Crystal record: Ca3LaPt2Si2 (Pm)

This crystal was derived from Ca2PtSi (P21/m) by replacing 25% of the Ca by La in an ordered pattern.

Method
Structure relaxed by PBEsol in a DFT program. Relaxed separately: the machine-learned potential PET-OMAD-S and r2SCAN.

Computing times, on virtual CPUs of a shared AMD EPYC server
Method | k-points | One run
PBEsol | 7×9×5 | 2.1 min on 1 CPU
r2SCAN | 7×9×5 | 1.7 min on 1 CPU
PET-OMAD-S | n/a | under 1 s on 1 CPU
One run is the wall time to compute the 8-atom cell from scratch, at fixed geometry with those k-points, plus any analysis of its bands, orbitals and charges, which differs between methods.

The density of states is a broadened average over interpolated bands, and can be 20% or more from the value at the Fermi level itself.

Structure
The crystal is monoclinic (Pm). Its primitive cell in JSON:
{"lattice_angstrom": [[5.594, 0.0, -0.1133], [0.0, 4.3061, 0.0], [-2.0151, 0.0, 8.014]], "species": ["Si", "Si", "La", "Ca", "Ca", "Ca", "Pt", "Pt"], "fractional": [[0.6566, 0.75, 0.2779], [0.3345, 0.25, 0.7188], [0.209, 0.75, 0.4207], [0.7884, 0.25, 0.5804], [0.7293, 0.75, 0.9336], [0.2788, 0.25, 0.0651], [0.1792, 0.75, 0.7744], [0.8242, 0.25, 0.2291]]}

Stability
At 0 K, PBEsol finds no imaginary vibration at the zone centre. Its PBEsol energy of mixing from Ca2PtSi and La2PtSi in the P21/m structure is +4 meV/atom.

Properties
Formation energy (eV/atom): PBEsol gives −0.800, PET-OMAD-S gives −0.843, r2SCAN gives −0.890
Volume per atom (Å³): PBEsol gives 24.01, PET-OMAD-S gives 24.01, r2SCAN gives 24.76
Bulk modulus (GPa): PBEsol gives 59, PET-OMAD-S gives 59, r2SCAN gives 59
Density of states within 0.4 eV of E_F (states/eV per atom): PBEsol gives 0.63, r2SCAN gives 0.55
Shear modulus (GPa): PBEsol gives 21, PET-OMAD-S gives 21, r2SCAN gives 22
Debye temperature from elasticity (K): PBEsol gives 214, PET-OMAD-S gives 213, r2SCAN gives 222

It has no band gap in PBEsol.